Relaxed structures: AgF2H

Films of AgF2H with (11-20) faces were cut to different thicknesses. Each has the bulk's composition, and bare surfaces. Indices refer to the conventional cell of the ordered crystal (R-3m). The in-plane lattice was held at the bulk's, and all atoms relaxed.

AgF2H (R-3m), relaxed in r2SCAN (VASP):
{"group": "R-3m", "cell": {"a": 3.678, "c": 14.231}, "sites": [["Ag", "3a", 0, 0, 0], ["F", "6c", 0, 0, 0.42], ["H", "3b", 0, 0, 0.5]]}

The (11-20) surface of AgF2H (R-3m), 3.7 Å film, relaxed in r2SCAN (VASP):
8
Lattice="6.3666 -0.053 0 -2.0795 4.7634 0 0 0 14.8458" pbc="T T F"
F -0.042 1.833 6.476
H -1.04 2.382 6.458
F 4.329 2.877 6.476
Ag 2.144 2.355 6.773
Ag 0 0 8.073
H 3.183 -0.026 8.388
F 2.186 0.522 8.37
F 2.101 4.188 8.37

The (11-20) surface of AgF2H (R-3m), 3.7 Å film, relaxed in PBEsol (VASP):
8
Lattice="6.3322 0.0014 0 -2.0279 4.728 0 0 0 14.8458" pbc="T T F"
F -0.004 1.821 6.47
H -1.014 2.364 6.454
F 4.309 2.908 6.47
Ag 2.152 2.365 6.774
Ag 0 0 8.072
H 3.166 0.001 8.391
F 2.157 0.544 8.376
F 2.148 4.186 8.376

The (11-20) surface of AgF2H (R-3m), 5.5 Å film, relaxed in r2SCAN (VASP):
12
Lattice="6.3666 -0.053 0 -2.0795 4.7634 0 0 0 16.6915" pbc="T T F"
F -0.048 1.814 6.595
H -1.04 2.382 6.582
Ag 2.144 2.355 6.569
F 4.335 2.896 6.595
Ag 0 0 8.346
H 3.183 -0.026 8.346
F 2.288 0.667 8.346
F 1.999 4.043 8.346
F -0.048 1.814 10.097
H -1.04 2.382 10.109
Ag 2.144 2.355 10.123
F 4.335 2.896 10.097

The (11-20) surface of AgF2H (R-3m), 7.4 Å film, relaxed in r2SCAN (VASP):
16
Lattice="6.3666 -0.053 0 -2.0795 4.7634 0 0 0 18.5373" pbc="T T F"
F -0.044 1.825 6.506
H -1.04 2.382 6.497
F 4.331 2.886 6.506
Ag 2.144 2.355 6.776
Ag 0 0 8.122
H 3.183 -0.026 8.573
F 2.31 0.701 8.566
F 1.977 4.009 8.566
F -0.167 1.654 9.971
H -1.04 2.382 9.964
F 4.454 3.057 9.971
Ag 2.144 2.355 10.416
Ag 0 0 11.761
H 3.183 -0.026 12.041
F 2.188 0.53 12.031
F 2.099 4.18 12.031

The (11-20) surface of AgF2H (R-3m), 9.2 Å film, relaxed in r2SCAN (VASP):
20
Lattice="6.3666 -0.053 0 -2.0795 4.7634 0 0 0 20.383" pbc="T T F"
F -0.051 1.81 6.575
H -1.04 2.382 6.563
Ag 2.144 2.355 6.602
F 4.338 2.901 6.575
Ag 0 0 8.289
H 3.183 -0.026 8.402
F 2.31 0.697 8.394
F 1.978 4.013 8.394
F -0.201 1.608 10.192
H -1.04 2.382 10.192
Ag 2.144 2.355 10.192
F 4.488 3.102 10.192
H 3.183 -0.026 11.981
F 2.31 0.697 11.989
F 1.978 4.013 11.989
Ag 0 0 12.094
F -0.051 1.81 13.808
H -1.04 2.382 13.82
Ag 2.144 2.355 13.781
F 4.338 2.901 13.808

The (11-20) surface of AgF2H (R-3m), 9.2 Å film, relaxed in PBEsol (VASP):
20
Lattice="6.3322 0.0014 0 -2.0279 4.728 0 0 0 20.383" pbc="T T F"
F -0.014 1.796 6.547
H -1.014 2.364 6.534
F 4.318 2.933 6.547
Ag 2.152 2.365 6.59
Ag 0 0 8.276
H 3.166 0.001 8.398
F 2.278 0.718 8.391
F 2.026 4.011 8.391
F -0.164 1.592 10.192
H -1.014 2.364 10.192
Ag 2.152 2.365 10.192
F 4.468 3.137 10.192
H 3.166 0.001 11.985
F 2.278 0.718 11.992
F 2.026 4.011 11.992
Ag 0 0 12.107
F -0.014 1.796 13.836
H -1.014 2.364 13.849
Ag 2.152 2.365 13.793
F 4.318 2.933 13.836
